Relaxed structures: MnBiNbO5

In MnBiNbO5, one Bi atom in 4 was replaced by Sn or Sb. All runs used one cell of 32 atoms, in which the atoms and the lattice relaxed.

Sn substituting for Bi in MnBiNbO5 (P1), 1 in 4, spin-polarized, relaxed in HSE06:
32
Lattice="3.1475 -2.7809 6.4606 -2.8711 4.4483 6.2912 -4.7862 -7.1153 0.0609" pbc="T T T"
O -2.542 -4.789 1.429
O -1.71 -1.882 1.69
O -0.795 0.859 2.336
Nb -2.499 -3.31 2.566
O -4.208 -2.903 2.901
O -2.945 -7.013 3.512
Nb -4.625 -6.61 3.944
O -1.667 -3.77 4.182
Mn -5.185 -2.838 4.73
Mn 0.207 -2.981 4.79
O -0.569 -0.931 4.815
O -4.474 -5.084 5.047
O -3.519 -2.616 6.093
Bi -2.622 -4.493 6.197
Bi -3.088 2.862 6.155
O 1.692 -2.685 6.298
O -6.37 -2.705 6.631
Sn -1.167 -8.027 6.652
Bi -1.972 -1.069 6.665
O -0.877 -2.847 6.884
O -0.102 -0.37 7.822
O -4.01 -4.574 8.046
Mn 0.735 -2.558 7.951
Mn -4.771 -2.507 8.018
O -2.878 -1.715 8.698
Nb -0.027 1.131 8.906
O -1.736 1.565 9.208
O -0.2 -2.604 9.633
Nb -1.875 -2.149 10.187
O -3.981 -6.361 10.596
O -2.62 -3.536 11.16
O -1.755 -0.656 11.262

Sn substituting for Bi in MnBiNbO5 (P1), 1 in 4, spin-polarized, relaxed in PBEsol:
32
Lattice="3.0705 -2.6873 6.3789 -2.8042 4.3525 6.2368 -4.763 -7.0046 0.0503" pbc="T T T"
O -2.543 -4.741 1.402
O -1.695 -1.819 1.669
O -0.731 0.919 2.247
Nb -2.5 -3.262 2.542
O -4.232 -2.86 2.874
O -2.869 -6.878 3.485
Nb -4.579 -6.488 3.887
O -1.633 -3.735 4.148
Mn 0.195 -2.929 4.711
Mn -5.145 -2.824 4.693
O -0.569 -0.957 4.722
O -4.478 -4.981 5.016
O -3.521 -2.536 5.994
Bi -3.002 2.701 6.125
Bi -2.541 -4.421 6.173
O 1.651 -2.567 6.188
Bi -1.997 -0.983 6.548
Sn -1.366 -7.894 6.597
O -6.275 -2.729 6.593
O -0.894 -2.806 6.81
O -0.061 -0.341 7.665
Mn 0.704 -2.463 7.856
Mn -4.727 -2.438 7.929
O -3.976 -4.413 7.989
O -2.893 -1.636 8.581
Nb -0.018 1.135 8.802
O -1.76 1.541 9.094
O -0.186 -2.519 9.552
Nb -1.897 -2.1 10.082
O -3.945 -6.295 10.476
O -2.66 -3.509 11.009
O -1.804 -0.6 11.194

Sn substituting for Bi in MnBiNbO5 (P1), 1 in 4, spin-polarized, relaxed in r2SCAN:
32
Lattice="3.0878 -2.7142 6.4067 -2.8329 4.3991 6.2713 -4.7871 -7.0668 0.0526" pbc="T T T"
O -2.57 -4.766 1.399
O -1.707 -1.839 1.681
O -0.744 0.912 2.28
Nb -2.521 -3.283 2.542
O -4.247 -2.87 2.865
O -2.909 -6.95 3.513
Nb -4.612 -6.547 3.918
O -1.676 -3.757 4.158
Mn 0.187 -2.954 4.735
Mn -5.176 -2.851 4.712
O -0.586 -0.943 4.757
O -4.488 -5.028 5.04
O -3.525 -2.574 6.042
Bi -2.574 -4.455 6.196
O 1.666 -2.608 6.227
Bi -3.032 2.768 6.165
Sn -1.319 -7.956 6.604
O -6.341 -2.724 6.622
Bi -2.013 -1.011 6.587
O -0.908 -2.814 6.843
O -0.087 -0.35 7.72
Mn 0.705 -2.48 7.894
O -3.999 -4.485 8.019
Mn -4.757 -2.466 7.978
O -2.894 -1.65 8.635
Nb -0.033 1.14 8.841
O -1.769 1.561 9.122
O -0.194 -2.539 9.608
Nb -1.905 -2.114 10.139
O -4.002 -6.338 10.53
O -2.674 -3.519 11.077
O -1.813 -0.619 11.246

Sn substituting for Bi in MnBiNbO5 (P1), 1 in 4, spin-polarized, relaxed in r2SCAN+rVV10:
32
Lattice="3.032 -2.6565 6.3246 -2.813 4.3684 6.2331 -4.7807 -7.0244 0.0447" pbc="T T T"
O -2.567 -4.72 1.341
O -1.698 -1.805 1.684
O -0.722 0.95 2.249
Nb -2.534 -3.259 2.504
O -4.27 -2.852 2.802
O -2.895 -6.892 3.498
Nb -4.604 -6.492 3.885
O -1.694 -3.752 4.114
Mn -5.169 -2.856 4.668
Mn 0.16 -2.926 4.663
O -0.612 -0.94 4.688
O -4.497 -4.991 5.024
O -3.525 -2.542 5.971
O 1.63 -2.549 6.144
Bi -2.547 -4.42 6.169
Bi -2.998 2.719 6.159
Sn -1.417 -7.875 6.493
Bi -2.053 -0.966 6.49
O -6.328 -2.716 6.581
O -0.942 -2.77 6.786
O -0.096 -0.314 7.598
Mn 0.667 -2.41 7.813
Mn -4.749 -2.422 7.912
O -3.991 -4.417 7.962
O -2.903 -1.574 8.548
Nb -0.054 1.155 8.743
O -1.799 1.571 9
O -0.209 -2.475 9.544
Nb -1.935 -2.07 10.052
O 0.739 0.715 10.378
O -2.733 -3.485 10.94
O -1.862 -0.596 11.189

Sb substituting for Bi in MnBiNbO5 (P1), 1 in 4, spin-polarized, relaxed in HSE06:
32
Lattice="3.1927 -2.7189 6.454 -2.8852 4.4454 6.3125 -4.7984 -7.0207 0.0047" pbc="T T T"
O -2.677 -4.764 1.416
O -1.732 -1.829 1.619
O -5.322 -6.002 2.21
Nb -2.552 -3.246 2.504
O -4.236 -2.772 2.853
O -2.813 -6.873 3.544
Nb -4.506 -6.431 3.86
O -1.684 -3.669 4.099
Mn -5.207 -2.754 4.704
O -0.534 -0.825 4.724
Mn 0.241 -2.852 4.759
O -4.447 -4.938 4.967
Bi -2.534 -4.337 6.143
O -3.55 -2.511 6.062
O 1.931 -2.541 6.146
Bi -3.186 2.774 6.073
Bi -1.954 -0.99 6.617
O -0.923 -2.794 6.696
O -6.392 -2.673 6.655
Sb -1.321 -8.146 6.77
O -0.047 -0.375 7.796
O -3.961 -4.474 8.012
Mn -4.714 -2.435 8.005
Mn 0.701 -2.502 8.077
O -2.813 -1.632 8.656
Nb 0.034 1.127 8.896
O -1.669 1.57 9.218
O -0.26 -2.476 9.945
Nb -1.969 -2.049 10.274
O -3.912 -6.318 10.508
O -2.762 -3.459 11.161
O -1.885 -0.53 11.372

Sb substituting for Bi in MnBiNbO5 (P1), 1 in 4, spin-polarized, relaxed in PBEsol:
32
Lattice="3.1106 -2.6427 6.3586 -2.8346 4.3685 6.2511 -4.7766 -6.941 0.0055" pbc="T T T"
O -2.608 -4.691 1.332
O -1.718 -1.73 1.637
O -5.333 -5.892 2.177
Nb -2.536 -3.198 2.471
O -4.255 -2.764 2.815
O -2.778 -6.754 3.489
Nb -4.503 -6.348 3.812
O -1.661 -3.654 4.063
Mn -5.159 -2.789 4.644
O -0.552 -0.867 4.638
Mn 0.205 -2.827 4.688
O -4.476 -4.869 4.959
O -3.565 -2.467 5.967
O 1.851 -2.454 6.008
Bi -2.503 -4.315 6.116
Bi -3.103 2.684 6.066
Bi -1.985 -0.934 6.485
Sb -1.389 -7.973 6.592
O -0.914 -2.76 6.638
O -6.315 -2.685 6.619
O -0.031 -0.359 7.653
Mn -4.686 -2.375 7.921
O -3.954 -4.352 7.952
Mn 0.654 -2.4 7.985
O -2.843 -1.572 8.545
Nb 0.015 1.128 8.79
O -1.718 1.542 9.109
O -0.266 -2.422 9.828
Nb -2.001 -2.022 10.159
O -3.892 -6.274 10.393
O -2.819 -3.474 11.017
O -1.949 -0.517 11.283

Sb substituting for Bi in MnBiNbO5 (P1), 1 in 4, spin-polarized, relaxed in r2SCAN:
32
Lattice="3.1313 -2.6652 6.3857 -2.8621 4.4137 6.2853 -4.7993 -6.9946 0.0034" pbc="T T T"
O -2.643 -4.729 1.349
O -1.724 -1.768 1.634
O -5.333 -5.946 2.187
Nb -2.557 -3.223 2.473
O -4.27 -2.772 2.808
O -2.801 -6.817 3.526
Nb -4.52 -6.395 3.837
O -1.694 -3.673 4.073
Mn -5.197 -2.794 4.667
Mn 0.206 -2.843 4.706
O -0.562 -0.849 4.666
O -4.487 -4.908 4.974
O -3.567 -2.491 6.003
Bi -2.521 -4.329 6.14
O 1.881 -2.485 6.051
Bi -3.134 2.73 6.094
Bi -1.998 -0.951 6.521
Sb -1.395 -8.052 6.635
O -6.373 -2.679 6.639
O -0.941 -2.766 6.66
O -0.05 -0.351 7.696
O -3.973 -4.401 7.978
Mn -4.716 -2.391 7.96
Mn 0.658 -2.424 8.023
O -2.839 -1.583 8.592
Nb 0.004 1.144 8.822
O -1.724 1.574 9.13
O -0.28 -2.444 9.897
Nb -2.011 -2.028 10.215
O 0.857 0.688 10.43
O -2.836 -3.469 11.073
O -1.946 -0.514 11.333

Sb substituting for Bi in MnBiNbO5 (P1), 1 in 4, spin-polarized, relaxed in r2SCAN+rVV10:
32
Lattice="3.0715 -2.6076 6.2879 -2.8519 4.3916 6.2416 -4.7937 -6.9585 -0.0025" pbc="T T T"
O -2.62 -4.677 1.278
O -1.71 -1.726 1.642
O -5.328 -5.875 2.159
Nb -2.565 -3.197 2.429
O -4.291 -2.758 2.739
O -2.798 -6.758 3.503
Nb -4.525 -6.346 3.799
O -1.718 -3.674 4.026
Mn -5.195 -2.803 4.61
Mn 0.169 -2.822 4.629
O -0.597 -0.848 4.585
O -4.511 -4.882 4.961
O -3.576 -2.464 5.922
O 1.838 -2.431 5.937
Bi -2.516 -4.301 6.109
Bi -3.098 2.702 6.094
Bi -2.042 -0.908 6.404
Sb -1.468 -7.954 6.483
O -6.368 -2.659 6.597
O -0.972 -2.721 6.593
O -0.071 -0.303 7.562
O -3.98 -4.328 7.915
Mn -4.719 -2.336 7.888
Mn 0.613 -2.347 7.936
O -2.852 -1.511 8.495
Nb -0.037 1.17 8.713
O -1.776 1.593 8.994
O -0.311 -2.398 9.823
Nb -2.05 -1.984 10.117
O 0.802 0.681 10.314
O -2.913 -3.438 10.924
O -2.001 -0.49 11.253
